Computed properties of V13Ni3 (P4/mmm)

The starting structure is that of Fe13Co3 (P4/mmm), with Co replaced by Ni and Fe replaced by V.

VASP relaxed the cell in PBEsol, with PBE PAW potentials (V_sv, Ni), a 500 eV cutoff, Gaussian smearing of 0.1 eV. A copy was also relaxed with the machine-learned potential MACE-MPA-0.

Computing times, on virtual CPUs of a shared server
Method | k-points | One run
PBEsol (VASP) | 5×5×5 | not given
SCAN (GPAW) | 5×5×5 | 41 min on 8 CPUs
MACE-MPA-0 | n/a | under 1 s on 1 CPU
One run is the wall time to compute the 16-atom cell from scratch, at fixed geometry with those k-points, plus any analysis of its bands, orbitals and charges, which differs between methods.

The density of states is a broadened average over interpolated bands, and can be 20% or more from the value at the Fermi level itself. The properties listed below are for a state with no moment on Ni.

Formation energy (eV/atom): PBEsol gives −0.071, MACE-MPA-0 gives −0.066
Volume per atom (Å³): PBEsol gives 12.39, MACE-MPA-0 gives 12.91
Bulk modulus (GPa): MACE-MPA-0 gives 197
Density of states within 0.4 eV of E_F (states/eV per atom): PBEsol gives 1.22

It has no band gap in PBEsol, and the states at the Fermi level are mainly V d.

At 0 K, MACE-MPA-0 finds no imaginary vibration at the zone centre.

data_V13Ni3
_symmetry_space_group_name_H-M 'P4/mmm'
_symmetry_Int_Tables_number 123
_cell_length_a 5.787
_cell_length_b 5.787
_cell_length_c 5.919
_cell_angle_alpha 90
_cell_angle_beta 90
_cell_angle_gamma 90
loop_
_atom_site_label
_atom_site_fract_x
_atom_site_fract_y
_atom_site_fract_z
V1 0 0.5 0.5
V2 0.2495 0.2495 0.2492
V3 0 0 0.5
V4 0 0.5 0
Ni1 0 0 0
Ni2 0.5 0.5 0.5
Ni3 0.5 0.5 0